Computed properties of Ta3SbSe10 (Pm)

Ta3SbSe10 was built from Ta3NbO10 (Pm; itself made from Ta2O5 by substitution) by replacing Nb by Sb, then replacing O by Se.

We optimised the atoms and lattice with plane-wave PBE in VASP, keeping the symmetry.

Computing times, on virtual CPUs of a shared server
Method | k-points | One run
PBE (VASP) | 5×5×2 | 6.2 min on 2 CPUs
One run is the wall time to compute the 14-atom cell from scratch, at fixed geometry with those k-points, plus any analysis of its bands, orbitals and charges, which differs between methods.

An atom moved by 1.8 Å as the cell relaxed, so its bonds may not be those that it was built with. The cell's proportions changed by 62% as it relaxed. A machine-learned potential finds that this structure, once disturbed, distorts and gains at least 132 meV per atom.

The crystal is monoclinic (Pm). Its primitive cell in POSCAR format:
Ta3SbSe10
1.0
0 0.3067 6.5604
-4.0862 0 0
0 -16.5821 -1.1946
Se Sb Ta
10 1 3
Direct
0.6684 0.5 0.3375
0.8589 0.5 0.1262
0.2056 0 0.4618
0.2892 0 0.0309
0.4898 0 0.2247
0.2069 0.5 0.8552
0.1217 0.5 0.6482
0.7686 0 0.9489
0.678 0 0.5822
0.5389 0 0.7481
0.8 0 0.435
0.6457 0 0.0966
0.4164 0 0.8909
0.3121 0 0.6138

Ta has 5 Se at 2.40 to 2.67 Å; Sb has 4 Se at 2.65 to 2.69 Å.

Formation energy (eV/atom): PBE gives −0.355
Volume per atom (Å³): PBE gives 31.64

It has no band gap in PBE. mBJ in the program VASP has no result, as it failed a test of convergence. The machine-learned potential MACE-MPA-0+D3(BJ) has no result, as it relaxes the crystal to another structure.